SrCaNi4Sn2 (P-6m2)

The starting structure is a calculated one from the Open Quantum Materials Database.

Method
We optimised the atoms and lattice with plane-wave r2SCAN in our DFT code, keeping the symmetry. We then ran TM (VASP) on the result. For comparison we relaxed it with PBEsol (our DFT code) and the machine-learned potential SevenNet-0.

Computing times, on virtual CPUs of a shared AMD EPYC server
Method | k-points | One run
r2SCAN (our DFT code) | 10×10×4 | 85 s on 1 CPU
r2SCAN (VASP) | 10×10×4 | not given
PBEsol (our DFT code) | 10×10×4 | 41 s on 1 CPU
r2SCAN (our DFT code, second run) | 10×10×4 | 58 s on 1 CPU
TM (VASP) | 10×10×4 | not given
HSE06 (our DFT code) | 10×10×4 | 52 s on 12 CPUs
SevenNet-0 | n/a | under 1 s on 1 CPU
One run is the wall time to compute the 8-atom cell from scratch, at fixed geometry with those k-points, plus any analysis of its bands, orbitals and charges, which differs between methods.

The properties listed below are for a state with no moment on Ni. TM is Tao and Mo's meta-GGA, which comes from an expansion of the density matrix. The density of states is a broadened average over interpolated bands, and can be 20% or more from the value at the Fermi level itself. The k-mesh alone can make changes of about 3% in the density of states, so its trend here is hardly resolved.

Structure
The crystal is hexagonal (P-6m2). Its primitive cell in extended XYZ format, in Å:
8
Lattice="4.3347 0 0 -2.1673 3.7539 0 0 0 10.1407" pbc="T T T"
Ca 0 2.503 5.07
Ni 0 0 2.963
Ni 0 0 7.177
Ni 0 2.503 2.298
Ni 0 2.503 7.843
Sr 0 0 0
Sn 2.167 1.251 2.634
Sn 2.167 1.251 7.507

Properties
Property | Method and value
Formation energy (eV/atom) | r2SCAN gives −0.327, PBEsol gives −0.347, SevenNet-0 gives −0.363
Bulk modulus (GPa) | PBEsol gives 68, SevenNet-0 gives 63
Density of states within 0.4 eV of E_F (states/eV per atom) | r2SCAN gives 0.60, PBEsol gives 0.64, TM gives 0.65
Shear modulus (GPa) | PBEsol gives 33, SevenNet-0 gives 29

Stability
At 0 K, PBEsol finds no imaginary vibration at the zone centre.